Relaxed structures: Ti4W

Films of Ti4W with (010) faces were cut to different thicknesses. Each has the bulk's composition, and bare surfaces. Indices refer to the conventional cell of the ordered crystal (P21/m). On the cubic axes of the simpler crystal in which Ti and W aren't told apart, (010) is of the type {110}. The in-plane lattice was held at the bulk's, and all atoms relaxed.

Ti4W (P21/m), relaxed in PBEsol:
{"group": "P2_1/m", "cell": {"a": 5.152, "b": 4.577, "c": 7.035, "beta": 101.66}, "sites": [["Ti", "2e", 0.0335, 0.75, 0.3484], ["Ti", "2e", 0.1394, 0.25, 0.0745], ["Ti", "2e", 0.2898, 0.75, 0.7362], ["Ti", "2e", 0.4497, 0.75, 0.1403], ["W", "2e", 0.3493, 0.25, 0.4594]]}

The (010) surface of Ti4W (P21/m), 4.6 Å film, relaxed in r2SCAN:
10
Lattice="7.1475 0.0243 0 -1.0379 5.1076 0 0 0 15.2872" pbc="T T F"
Ti 1.296 3.619 6.289
Ti 0.482 0.642 6.567
W 2.954 1.737 6.671
Ti 5.563 2.803 6.744
Ti 3.731 5.015 6.753
Ti 2.378 0.117 8.534
Ti 0.547 2.329 8.543
W 3.156 3.395 8.617
Ti 5.627 4.49 8.721
Ti 4.813 1.513 8.998

The (010) surface of Ti4W (P21/m), 4.6 Å film, relaxed in PBEsol:
10
Lattice="7.0347 -0.0016 0 -1.0398 5.0463 0 0 0 15.2872" pbc="T T F"
Ti 1.161 3.617 6.388
Ti 0.396 0.704 6.583
W 2.858 1.723 6.678
Ti 5.436 2.76 6.699
Ti 3.609 4.91 6.691
Ti 2.386 0.135 8.597
Ti 0.559 2.285 8.588
W 3.137 3.322 8.609
Ti 5.599 4.341 8.704
Ti 4.834 1.428 8.899

The (010) surface of Ti4W (P21/m), 6.9 Å film, relaxed in r2SCAN:
15
Lattice="7.1475 0.0243 0 -1.0379 5.1076 0 0 0 17.5744" pbc="T T F"
Ti 1.174 3.574 6.296
Ti 0.393 0.742 6.572
Ti 5.619 2.852 6.568
W 2.882 1.813 6.718
Ti 3.591 4.924 6.709
Ti 2.431 0.207 8.787
Ti 5.029 1.489 8.787
Ti 0.548 2.329 8.787
W 3.186 3.33 8.787
Ti 5.735 4.412 8.787
W 2.882 1.813 10.856
Ti 3.591 4.924 10.866
Ti 0.393 0.742 11.003
Ti 5.619 2.852 11.006
Ti 1.174 3.574 11.278

The (010) surface of Ti4W (P21/m), 6.9 Å film, relaxed in PBEsol:
15
Lattice="7.0347 -0.0016 0 -1.0398 5.0463 0 0 0 17.5744" pbc="T T F"
Ti 1.143 3.584 6.371
Ti 0.352 0.739 6.588
Ti 5.476 2.786 6.585
W 2.83 1.76 6.722
Ti 3.537 4.853 6.683
Ti 2.399 0.19 8.787
Ti 4.966 1.406 8.787
Ti 0.56 2.283 8.787
W 3.148 3.279 8.787
Ti 5.658 4.316 8.787
W 2.83 1.76 10.852
Ti 3.537 4.853 10.891
Ti 0.352 0.739 10.986
Ti 5.476 2.786 10.99
Ti 1.143 3.584 11.203

The (010) surface of Ti4W (P21/m), 9.1 Å film, relaxed in r2SCAN:
20
Lattice="7.1475 0.0243 0 -1.0379 5.1076 0 0 0 19.8616" pbc="T T F"
Ti 1.353 3.588 6.214
Ti 0.587 0.693 6.535
Ti 5.716 2.813 6.586
W 3.054 1.805 6.74
Ti 3.785 4.957 6.738
Ti 0.647 2.344 8.582
Ti 2.506 0.185 8.713
W 3.263 3.329 8.822
Ti 5.814 4.417 8.759
Ti 5.108 1.518 8.88
W 2.847 1.803 11.04
Ti 1.001 3.613 10.982
Ti 0.296 0.715 11.103
Ti 3.604 4.946 11.149
Ti 5.462 2.788 11.28
Ti 2.325 0.175 13.124
W 3.055 3.326 13.122
Ti 0.394 2.319 13.276
Ti 5.523 4.439 13.326
Ti 4.757 1.543 13.648

The (010) surface of Ti4W (P21/m), 9.1 Å film, relaxed in PBEsol:
20
Lattice="7.0347 -0.0016 0 -1.0398 5.0463 0 0 0 19.8616" pbc="T T F"
Ti 1.307 3.592 6.276
Ti 0.531 0.716 6.558
Ti 5.58 2.771 6.62
W 2.99 1.758 6.743
Ti 3.71 4.882 6.738
Ti 0.641 2.306 8.603
Ti 2.464 0.177 8.718
W 3.21 3.272 8.828
Ti 5.719 4.335 8.773
Ti 5.038 1.451 8.89
W 2.785 1.772 11.034
Ti 0.956 3.594 10.971
Ti 0.276 0.71 11.088
Ti 3.531 4.868 11.144
Ti 5.354 2.739 11.259
Ti 2.285 0.162 13.124
W 3.005 3.286 13.119
Ti 0.415 2.273 13.241
Ti 5.464 4.329 13.303
Ti 4.688 1.453 13.586
